Trigonal Cd3In2 from first principles

This crystal was built from Au3In2 (P-3m1) by replacing Au by Cd.

The geometry is from PBE (VASP, 450 eV cutoff) under symmetry constraints. Values from the machine-learned potential PET-OMAD-S follow a separate relaxation.

Computing times, on virtual CPUs of a shared server
Method | k-points | One run
PBE (VASP) | 9×9×6 | 3.4 min on 1 CPU
r2SCAN (VASP) | 9×9×6 | 4.8 min on 4 CPUs
PET-OMAD-S | n/a | under 1 s on 1 CPU
One run is the wall time to compute the 5-atom cell from scratch, at fixed geometry with those k-points, plus any analysis of its bands, orbitals and charges, which differs between methods.

A machine-learned potential finds that this structure, once disturbed, distorts and gains at least 21 meV per atom. The density of states is a broadened average over interpolated bands, and can be 20% or more from the value at the Fermi level itself.

The crystal is trigonal (P-3m1). Its primitive cell in JSON:
{"lattice_angstrom": [[4.8441, 0.0, 0.0], [-2.422, 4.1951, 0.0], [0.0, 0.0, 6.6016]], "species": ["In", "In", "Cd", "Cd", "Cd"], "fractional": [[0.6667, 0.3333, 0.3606], [0.3333, 0.6667, 0.6394], [0.6667, 0.3333, 0.836], [0.3333, 0.6667, 0.164], [0.0, 0.0, 0.0]]}

Property | Method and value
Formation energy (eV/atom) | PBE gives 0.060, PET-OMAD-S gives 0.066
Volume per atom (Å³) | PBE gives 26.83, PET-OMAD-S gives 24.85
Density of states at E_F (states/eV per atom) | PBE gives 0.40

It has no band gap in PBE, and the states at the Fermi level are mainly In p, Cd p and Cd s.

At 0 K, PET-OMAD-S finds almost no stiffness against one strain. In PBE it is unstable against its elements.